Relaxed structures: Cs6AlSb3

Films of Cs6AlSb3 with (010) faces were cut to different thicknesses. Each has the bulk's composition, and bare surfaces. The in-plane lattice was held at the bulk's, and all atoms relaxed.

Cs6AlSb3 (P21/m), relaxed in r2SCAN:
{"group": "P2_1/m", "cell": {"a": 10.99, "b": 6.559, "c": 12.828, "beta": 101.05}, "sites": [["Al", "2e", 0.1757, 0.25, 0.2793], ["Cs", "2e", 0.0429, 0.75, 0.0772], ["Cs", "2e", 0.0544, 0.75, 0.45], ["Cs", "2e", 0.2498, 0.25, 0.7807], ["Cs", "2e", 0.3668, 0.75, 0.98], ["Cs", "2e", 0.3808, 0.75, 0.3258], ["Cs", "2e", 0.404, 0.75, 0.6336], ["Sb", "2e", 0.0678, 0.75, 0.7682], ["Sb", "2e", 0.2864, 0.25, 0.4809], ["Sb", "2e", 0.3104, 0.25, 0.1254]]}

Cs6AlSb3 (P21/m), relaxed in PBEsol:
{"group": "P2_1/m", "cell": {"a": 10.808, "b": 6.434, "c": 12.583, "beta": 101.28}, "sites": [["Al", "2e", 0.1753, 0.25, 0.2794], ["Cs", "2e", 0.043, 0.75, 0.0773], ["Cs", "2e", 0.0546, 0.75, 0.4503], ["Cs", "2e", 0.2505, 0.25, 0.7823], ["Cs", "2e", 0.3681, 0.75, 0.9812], ["Cs", "2e", 0.3793, 0.75, 0.3257], ["Cs", "2e", 0.4063, 0.75, 0.6348], ["Sb", "2e", 0.0714, 0.75, 0.7688], ["Sb", "2e", 0.2874, 0.25, 0.4847], ["Sb", "2e", 0.3099, 0.25, 0.1229]]}

The (010) surface of Cs6AlSb3 (P21/m), 6.4 Å film, relaxed in r2SCAN:
20
Lattice="12.828 0.0274 0 -2.13 10.7806 0 0 0 16.2172" pbc="T T F"
Cs 7.343 5.012 5.922
Cs 11.387 3.936 5.958
Cs 6.189 0.369 6.197
Cs 3.621 4.286 6.184
Cs -1.609 10.602 6.264
Cs 1.284 7.586 6.801
Sb 9.811 0.665 6.878
Al 7.474 8.845 7.039
Sb 5.073 7.702 7.101
Sb 9.696 7.324 7.522
Sb 1.002 3.484 8.695
Sb 5.625 3.106 9.116
Al 3.224 1.963 9.178
Sb 0.887 10.143 9.339
Cs 9.414 3.222 9.417
Cs 12.307 0.206 9.953
Cs 7.077 6.522 10.034
Cs 4.509 10.439 10.02
Cs 3.355 5.796 10.296
Cs -0.689 6.872 10.259

The (010) surface of Cs6AlSb3 (P21/m), 6.4 Å film, relaxed in PBEsol:
20
Lattice="12.5833 -0.0011 0 -2.1128 10.5994 0 0 0 16.2172" pbc="T T F"
Cs 11.143 3.848 5.957
Cs 7.178 4.936 5.99
Cs 6.066 0.332 6.223
Cs 3.515 4.203 6.186
Cs -1.609 10.455 6.289
Cs 1.19 7.429 6.785
Sb 9.617 0.666 6.942
Al 7.313 8.672 7.093
Sb 4.914 7.545 7.183
Sb 9.539 7.176 7.561
Sb 0.931 3.423 8.656
Sb 5.556 3.053 9.034
Al 3.158 1.926 9.124
Sb 0.853 9.933 9.275
Cs 9.28 3.17 9.432
Cs 12.079 0.144 9.928
Cs 6.955 6.395 10.031
Cs 4.404 10.267 9.994
Cs 3.293 5.663 10.227
Cs -0.673 6.751 10.26

The (010) surface of Cs6AlSb3 (P21/m), 6.4 Å film, relaxed in HSE06:
20
Lattice="12.8453 0.0136 0 -2.1446 10.8645 0 0 0 16.2172" pbc="T T F"
Cs 7.309 5.173 5.837
Cs 11.407 3.92 5.996
Cs 6.295 0.376 6.167
Cs 3.597 4.355 6.21
Cs -1.636 10.609 6.239
Cs 1.363 7.707 6.815
Sb 9.877 0.629 6.895
Al 7.498 8.903 7.085
Sb 5.081 7.792 7.174
Sb 9.695 7.346 7.504
Sb 1.005 3.532 8.713
Sb 5.62 3.086 9.043
Al 3.202 1.975 9.132
Sb 0.824 10.249 9.322
Cs 9.338 3.171 9.402
Cs 12.337 0.269 9.978
Cs 7.104 6.523 10.007
Cs 4.406 10.502 10.051
Cs -0.707 6.958 10.222
Cs 3.391 5.705 10.38

The (010) surface of Cs6AlSb3 (P21/m), 9.7 Å film, relaxed in r2SCAN:
30
Lattice="12.828 0.0274 0 -2.13 10.7806 0 0 0 19.4344" pbc="T T F"
Cs 7.452 5.33 4.816
Cs 6.181 0.478 6.14
Cs 0.471 0.038 6.183
Cs 11.504 3.987 6.427
Sb 5.098 7.68 6.45
Al 7.483 8.907 6.432
Cs 1.224 7.946 6.505
Sb 9.741 0.754 6.589
Sb 9.748 7.456 6.622
Cs 3.662 4.073 6.751
Al 3.135 1.758 9.717
Sb 5.498 2.927 9.717
Cs 9.239 2.86 9.717
Sb 0.971 3.406 9.717
Cs 7.303 6.471 9.717
Cs 3.448 6.596 9.717
Cs -1.15 6.734 9.717
Sb 0.886 9.929 9.717
Cs 5.031 10.198 9.717
Cs 9.769 10.406 9.717
Cs 3.662 4.073 12.684
Sb 9.741 0.754 12.846
Sb 9.748 7.456 12.812
Cs 1.224 7.946 12.929
Cs 11.504 3.987 13.007
Sb 5.098 7.68 12.985
Al 7.483 8.907 13.003
Cs 0.471 0.038 13.252
Cs 6.181 0.478 13.295
Cs 7.452 5.33 14.619

The (010) surface of Cs6AlSb3 (P21/m), 9.7 Å film, relaxed in PBEsol:
30
Lattice="12.5833 -0.0011 0 -2.1128 10.5994 0 0 0 19.4344" pbc="T T F"
Cs 7.28 5.163 5.047
Cs 0.467 0.066 6.247
Cs 6.068 0.457 6.197
Cs 11.315 3.912 6.461
Sb 4.947 7.532 6.533
Cs 1.159 7.828 6.506
Al 7.326 8.741 6.496
Sb 9.562 0.759 6.666
Sb 9.591 7.313 6.68
Cs 3.532 3.985 6.835
Al 3.073 1.692 9.717
Cs 9.105 2.809 9.717
Sb 5.423 2.877 9.717
Sb 0.909 3.318 9.717
Cs 7.142 6.359 9.717
Cs 3.32 6.499 9.717
Cs -1.134 6.587 9.717
Sb 0.864 9.693 9.717
Cs 4.915 10.02 9.717
Cs 9.581 10.182 9.717
Cs 3.532 3.985 12.6
Sb 9.562 0.759 12.768
Sb 9.591 7.313 12.754
Sb 4.947 7.532 12.902
Cs 1.159 7.828 12.929
Al 7.326 8.741 12.938
Cs 11.315 3.912 12.974
Cs 0.467 0.066 13.188
Cs 6.068 0.457 13.237
Cs 7.28 5.163 14.388

The (010) surface of Cs6AlSb3 (P21/m), 12.9 Å film, relaxed in r2SCAN:
40
Lattice="12.828 0.0274 0 -2.13 10.7806 0 0 0 22.6516" pbc="T T F"
Cs 7.454 5.006 5.599
Cs 6.205 0.487 6.071
Cs 11.554 4.071 6.128
Cs 0.593 0.144 6.269
Sb 9.801 0.795 6.511
Cs 3.617 4.239 6.494
Al 7.525 8.945 6.473
Sb 5.139 7.745 6.564
Cs 1.211 7.903 6.682
Sb 9.798 7.517 6.837
Sb 0.986 3.441 9.23
Al 3.213 1.915 9.485
Cs 9.394 2.872 9.518
Sb 5.581 3.1 9.467
Cs 7.313 6.736 9.747
Sb 0.96 10.079 9.722
Cs 5.044 10.271 9.704
Cs 9.771 10.494 9.71
Cs 3.475 6.504 9.823
Cs -1.131 6.893 9.98
Cs 11.829 3.915 12.672
Cs 7.223 4.304 12.828
Cs 0.927 0.314 12.941
Cs 5.654 0.537 12.948
Sb 9.738 0.729 12.929
Cs 3.385 4.072 12.904
Cs 1.304 7.936 13.134
Sb 5.117 7.707 13.184
Al 7.485 8.893 13.167
Sb 9.712 7.367 13.422
Sb 0.9 3.291 15.814
Cs 9.487 2.905 15.969
Sb 5.559 3.063 16.088
Sb 0.897 10.013 16.14
Al 3.173 1.863 16.178
Cs 7.081 6.569 16.158
Cs 10.105 10.664 16.382
Cs -0.856 6.737 16.524
Cs 4.493 10.321 16.58
Cs 3.244 5.802 17.053

The (010) surface of Cs6AlSb3 (P21/m), 12.9 Å film, relaxed in PBEsol:
40
Lattice="12.5833 -0.0011 0 -2.1128 10.5994 0 0 0 22.6516" pbc="T T F"
Cs 7.299 4.958 5.679
Cs 6.092 0.476 6.145
Cs 11.336 4.017 6.182
Cs 0.593 0.174 6.324
Sb 9.622 0.82 6.577
Cs 3.534 4.146 6.571
Al 7.364 8.8 6.552
Sb 4.986 7.607 6.664
Cs 1.148 7.76 6.77
Sb 9.631 7.393 6.913
Sb 0.923 3.399 9.228
Al 3.137 1.881 9.515
Cs 9.224 2.829 9.54
Sb 5.504 3.051 9.488
Cs 4.921 10.092 9.731
Cs 9.58 10.342 9.712
Cs 7.162 6.628 9.767
Sb 0.913 9.875 9.779
Cs 3.387 6.363 9.855
Cs -1.148 6.779 10.019
Cs 11.618 3.819 12.632
Cs 7.084 4.235 12.797
Cs 0.891 0.256 12.94
Cs 5.55 0.506 12.921
Sb 9.558 0.724 12.873
Cs 3.308 3.971 12.885
Cs 1.247 7.769 13.112
Al 7.333 8.717 13.136
Sb 4.966 7.547 13.163
Sb 9.547 7.2 13.424
Sb 0.839 3.205 15.738
Cs 9.322 2.838 15.881
Sb 5.485 2.991 15.988
Al 3.107 1.799 16.1
Cs 6.937 6.452 16.08
Sb 0.848 9.779 16.074
Cs 9.877 10.424 16.327
Cs -0.866 6.581 16.47
Cs 4.378 10.122 16.507
Cs 3.172 5.641 16.972
